Crystal record: ReFeP (Pnma)

The starting structure is a calculated one from the Materials Cloud three-dimensional crystals database, as copied in the data set Massive Atomic Diversity.

The geometry is from PBEsol (our DFT code, 420 eV cutoff) under symmetry constraints. Single-point runs followed with the hybrid HSE06 (VASP).

Computing times, on virtual CPUs of a shared AMD EPYC server
Method | k-points | One run
PBEsol (our DFT code) | 6×9×5 | 51 s on 1 CPU
r2SCAN (VASP) | 6×9×5 | not given
TM (VASP) | 6×9×5 | not given
HSE06 (our DFT code) | 6×9×5 | 42 s on 8 CPUs
HSE06 (VASP) | 6×10×6 | not given
PBEsol+DMFT (w2dynamics) | 10×6×6 | not given
One run is the wall time to compute the 12-atom cell from scratch, at fixed geometry with those k-points, plus any analysis of its bands, orbitals and charges, which differs between methods. HSE06 (VASP) takes its exact exchange from every second k-point along each axis. DMFT's k-points and times are for primitive cells, which can have fewer atoms, and one run covers its bands and all the iterations of its loop.

The properties listed below are for a state with no moment on Fe. The formation energy's elemental references include orthorhombic P. HSE06 tends to make a metal's bands too wide and its moments too large, so a GGA is often nearer to measurement. The density of states is a broadened average over interpolated bands, and can be 20% or more from the value at the Fermi level itself.

The crystal is orthorhombic (Pnma). Its primitive cell in POSCAR format:
ReFeP
1.0
5.6952 0 0
0 3.7312 0
0 0 6.5141
P Fe Re
4 4 4
Direct
0.7666 0.25 0.3791
0.2334 0.75 0.6209
0.7334 0.75 0.8791
0.2666 0.25 0.1209
0.6398 0.25 0.068
0.3602 0.75 0.932
0.8602 0.75 0.568
0.1398 0.25 0.432
0.5311 0.25 0.666
0.4689 0.75 0.334
0.9689 0.75 0.166
0.0311 0.25 0.834

Formation energy (eV/atom): PBEsol gives −0.526
Volume per atom (Å³): PBEsol gives 11.54
Bulk modulus (GPa): PBEsol gives 318
Density of states within 0.4 eV of E_F (states/eV per atom): PBEsol gives 0.55, HSE06 gives 0.14

It has no band gap in PBEsol, and the states at the Fermi level are mainly Fe d and Re d. It has none in HSE06 either. The machine-learned potential PET-OMat-S disagrees on the formation energy, giving −0.391 eV/atom. Dynamical mean-field theory (PBEsol+DMFT in w2dynamics; U = 6.6 eV and J = 0.82 eV on Fe d; a static U of 2 eV on P p) describes the paramagnet at 600 K. Such results depend on U and J, and some true Mott insulators stay metals. The paramagnet is a Fermi liquid. It has a mass enhancement of 1.2 and no large unscreened d moment.

The measured lattice constant b is 3.688 Å (quoted by Raghavan, 1998), while PBEsol gives 3.731 Å. The measured lattice constant a is 5.509 Å (quoted by Raghavan, 1998), while PBEsol gives 5.695 Å. The measured lattice constant c is 6.714 Å (quoted by Raghavan, 1998), while PBEsol gives 6.514 Å. The measured volume per atom is 11.37 Å³ (quoted by Raghavan, 1998), while PBEsol gives 11.54 Å³.

At 0 K, PBEsol finds no imaginary vibration at the zone centre.